Relaxed structures: Ba8CuGa2

Films of Ba8CuGa2 were cut with (001) or (110) faces. Each has the bulk's composition, and bare surfaces. Indices refer to the conventional cell of the ordered crystal (C2/m). The in-plane lattice was held at the bulk's, and all atoms relaxed.

Ba8CuGa2 (C2/m), relaxed in r2SCAN+SOC:
{"group": "C2/m", "cell": {"a": 21.16, "b": 5.709, "c": 8.051, "beta": 104.53}, "sites": [["Ba", "4i", 0.0382, 0.5, 0.8026], ["Ba", "4i", 0.0966, 0, 0.4292], ["Ba", "4i", 0.1638, 0, 0.963], ["Ba", "4i", 0.2112, 0.5, 0.3158], ["Cu", "2a", 0, 0, 0], ["Ga", "4i", 0.1899, 0.5, 0.7171]]}

The (001) surface of Ba8CuGa2 (C2/m), 15.0 Å film, relaxed in r2SCAN:
22
Lattice="5.7119 0 0 -2.856 10.58 0 0 0 27.0046" pbc="T T F"
Ba 0 3.094 5.58
Ba 2.856 6.553 6.668
Ga 2.856 3.085 7.441
Ba 0 10.171 7.899
Ba 0 2.386 9.323
Cu 2.856 8.521 9.523
Ba 2.856 5.131 10.137
Ba 0 7.514 11.076
Ba 2.856 1.641 12.035
Ga 0 4.193 12.179
Ba 2.856 9.581 12.826
Ba 2.856 5.104 14.179
Ga 0 10.492 14.825
Ba 0 2.464 14.969
Ba 0 7.171 15.929
Ba 2.856 9.554 16.868
Cu 2.856 6.164 17.481
Ba 2.856 1.72 17.681
Ba 0 4.514 19.106
Ga 0 1.02 19.563
Ba 2.856 8.132 20.336
Ba 2.856 1.011 21.424

The (001) surface of Ba8CuGa2 (C2/m), 15.0 Å film, relaxed in PBEsol:
22
Lattice="5.6167 0 0 -2.8083 10.2157 0 0 0 27.0046" pbc="T T F"
Ba 0 3.05 5.797
Ba 2.808 6.426 6.842
Ga 2.808 3.019 7.605
Ba 0 9.853 7.986
Ba 0 2.212 9.471
Cu 2.808 8.381 9.612
Ba 2.808 5.003 10.222
Ba 0 7.353 11.064
Ba 2.808 1.577 12.065
Ga 0 4.108 12.209
Ba 2.808 9.209 12.866
Ba 2.808 4.971 14.139
Ga 0 10.072 14.796
Ba 0 2.386 14.939
Ba 0 6.827 15.94
Ba 2.808 9.176 16.782
Cu 2.808 5.798 17.393
Ba 2.808 1.752 17.534
Ba 0 4.327 19.019
Ga 0 0.945 19.4
Ba 2.808 7.754 20.163
Ba 2.808 0.914 21.207

The (110) surface of Ba8CuGa2 (C2/m), 10.8 Å film, relaxed in r2SCAN:
22
Lattice="8.0519 0.06 0 -2.7413 10.6105 0 0 0 23.4347" pbc="T T F"
Ba 2.848 4.505 5.637
Ba -1.178 6.359 6.001
Ba 6.92 2.389 7.288
Ba 2.828 7.957 8.139
Ga 0.915 5.031 8.234
Ga 4.735 5.097 8.258
Ba 2.8 2.005 8.86
Ba -1.338 7.936 9.612
Cu 7.759 0.568 9.811
Ba 6.824 3.939 10.79
Ba 2.637 5.31 11.347
Ba 2.709 10.166 12.088
Ba 1.263 0.926 12.645
Cu 0.329 4.297 13.623
Ba -1.368 7.479 13.822
Ba 5.287 2.86 14.575
Ga 0.611 10.378 15.177
Ga 4.431 10.444 15.2
Ba 2.518 7.518 15.296
Ba 1.168 2.476 16.147
Ba -1.528 9.056 17.433
Ba 5.239 0.359 17.798

The (110) surface of Ba8CuGa2 (C2/m), 10.8 Å film, relaxed in PBEsol:
22
Lattice="7.7958 0.0023 0 -2.7273 10.2376 0 0 0 23.4347" pbc="T T F"
Ba 2.724 4.419 5.743
Ba -1.166 6.313 6.121
Ba 6.662 2.332 7.301
Ba 2.745 7.813 8.191
Ga 0.865 4.929 8.341
Ga 4.543 4.945 8.372
Ba 2.683 1.913 8.894
Ba -1.314 7.691 9.706
Cu 7.462 0.49 9.793
Ba 6.584 3.698 10.809
Ba 2.556 5.145 11.354
Ba 2.514 9.722 12.081
Ba 1.213 0.932 12.626
Cu 0.335 4.14 13.641
Ba -1.412 7.173 13.729
Ba 5.114 2.716 14.54
Ga 0.527 9.922 15.063
Ga 4.205 9.938 15.094
Ba 2.325 7.054 15.244
Ba 1.135 2.297 16.134
Ba -1.56 8.552 17.314
Ba 5.073 0.21 17.692

The (110) surface of Ba8CuGa2 (C2/m), 10.8 Å film, relaxed in r2SCAN+SOC:
22
Lattice="8.0507 0.0624 0 -2.7378 10.6111 0 0 0 23.4347" pbc="T T F"
Ba 2.83 4.484 5.629
Ba -1.196 6.352 6.004
Ba 6.905 2.373 7.282
Ba 2.797 7.951 8.118
Ga 0.908 5.02 8.229
Ga 4.706 5.092 8.256
Ba 2.79 1.998 8.863
Ba -1.368 7.948 9.614
Cu 7.762 0.584 9.821
Ba 6.814 3.934 10.779
Ba 2.625 5.318 11.347
Ba 2.725 10.16 12.088
Ba 1.273 0.934 12.655
Cu 0.326 4.284 13.614
Ba -1.332 7.469 13.821
Ba 5.298 2.87 14.572
Ga 0.644 10.386 15.179
Ga 4.442 10.459 15.206
Ba 2.553 7.528 15.316
Ba 1.182 2.494 16.153
Ba -1.505 9.064 17.431
Ba 5.257 0.383 17.806
